Relaxed structures: La2SeS

In La2SeS, one S atom in 8 was replaced by P, Cl or Te. All runs used one cell of 32 atoms, in which the atoms and the lattice relaxed.

P substituting for S in La2SeS (P4/mmm), 1 in 8, relaxed in r2SCAN:
{"group": "I4/mmm", "cell": {"a": 12.029, "c": 12.03}, "sites": [["La", "4d", 0, 0.5, 0.25], ["La", "4e", 0, 0, 0.2525], ["La", "8f", 0.25, 0.25, 0.25], ["La", "8i", 0, 0.2501, 0], ["La", "8j", 0, 0.2475, 0.5], ["P", "2b", 0, 0, 0.5], ["S", "2a", 0, 0, 0], ["S", "4c", 0, 0.5, 0], ["S", "8h", 0.2495, 0.2495, 0], ["Se", "16n", 0, 0.2503, 0.2497]]}

P substituting for S in La2SeS (P4/mmm), 1 in 8, relaxed in PBEsol:
{"group": "I4/mmm", "cell": {"a": 11.858, "c": 11.859}, "sites": [["La", "4d", 0, 0.5, 0.25], ["La", "4e", 0, 0, 0.2515], ["La", "8f", 0.25, 0.25, 0.25], ["La", "8i", 0, 0.25, 0], ["La", "8j", 0, 0.2485, 0.5], ["P", "2b", 0, 0, 0.5], ["S", "2a", 0, 0, 0], ["S", "4c", 0, 0.5, 0], ["S", "8h", 0.2496, 0.2496, 0], ["Se", "16n", 0, 0.2502, 0.2498]]}

Cl substituting for S in La2SeS (P4/mmm), 1 in 8, relaxed in r2SCAN:
{"group": "I4/mmm", "cell": {"a": 12.013, "c": 12.014}, "sites": [["Cl", "2b", 0, 0, 0.5], ["La", "4d", 0, 0.5, 0.25], ["La", "4e", 0, 0, 0.2399], ["La", "8f", 0.25, 0.25, 0.25], ["La", "8i", 0, 0.2499, 0], ["La", "8j", 0, 0.2596, 0.5], ["S", "2a", 0, 0, 0], ["S", "4c", 0, 0.5, 0], ["S", "8h", 0.2495, 0.2495, 0.5], ["Se", "16n", 0, 0.2495, 0.2505]]}

Cl substituting for S in La2SeS (P4/mmm), 1 in 8, relaxed in PBEsol:
{"group": "I4/mmm", "cell": {"a": 11.837, "c": 11.839}, "sites": [["Cl", "2b", 0, 0, 0.5], ["La", "4d", 0, 0.5, 0.25], ["La", "4e", 0, 0, 0.242], ["La", "8f", 0.25, 0.25, 0.25], ["La", "8i", 0, 0.25, 0], ["La", "8j", 0, 0.2577, 0.5], ["S", "2a", 0, 0, 0], ["S", "4c", 0, 0.5, 0], ["S", "8h", 0.2497, 0.2497, 0.5], ["Se", "16n", 0, 0.2497, 0.2503]]}

Te substituting for S in La2SeS (P4/mmm), 1 in 8, relaxed in r2SCAN:
{"group": "I4/mmm", "cell": {"a": 12.085, "c": 12.085}, "sites": [["La", "4d", 0, 0.5, 0.25], ["La", "4e", 0, 0, 0.2638], ["La", "8f", 0.25, 0.25, 0.25], ["La", "8i", 0, 0.2634, 0], ["La", "8j", 0, 0.2498, 0.5], ["S", "2b", 0, 0, 0.5], ["S", "4c", 0, 0.5, 0], ["S", "8h", 0.2495, 0.2495, 0.5], ["Se", "16n", 0, 0.2501, 0.2501], ["Te", "2a", 0, 0, 0]]}

Te substituting for S in La2SeS (P4/mmm), 1 in 8, relaxed in PBEsol:
{"group": "I4/mmm", "cell": {"a": 11.912, "c": 11.912}, "sites": [["La", "4d", 0, 0.5, 0.25], ["La", "4e", 0, 0, 0.2635], ["La", "8f", 0.25, 0.25, 0.25], ["La", "8i", 0, 0.2631, 0], ["La", "8j", 0, 0.2498, 0.5], ["S", "2b", 0, 0, 0.5], ["S", "4c", 0, 0.5, 0], ["S", "8h", 0.2496, 0.2496, 0.5], ["Se", "16n", 0, 0.25, 0.25], ["Te", "2a", 0, 0, 0]]}
